Relaxed structures: RuO2

One point defect at a time was put into RuO2: O vacancy; O interstitial; B interstitial. The perfect cell has 24 atoms. Its lattice was held, and the atoms relaxed.

A neutral B interstitial in RuO2 (P42/mnm), 24-atom cell, relaxed in PBEsol (Quantum ESPRESSO):
{"group": "I-4", "cell": {"a": 6.32, "c": 12.372}, "sites": [["B", "2a", 0, 0, 0], ["O", "8g", 0.0434, 0.2011, 0.9422], ["O", "8g", 0.0447, 0.2481, 0.6863], ["O", "8g", 0.0631, 0.2582, 0.1901], ["O", "8g", 0.0684, 0.2479, 0.4384], ["Ru", "8g", 0.2275, 0.7581, 0.4326], ["Ru", "8g", 0.2391, 0.7555, 0.1884]]}
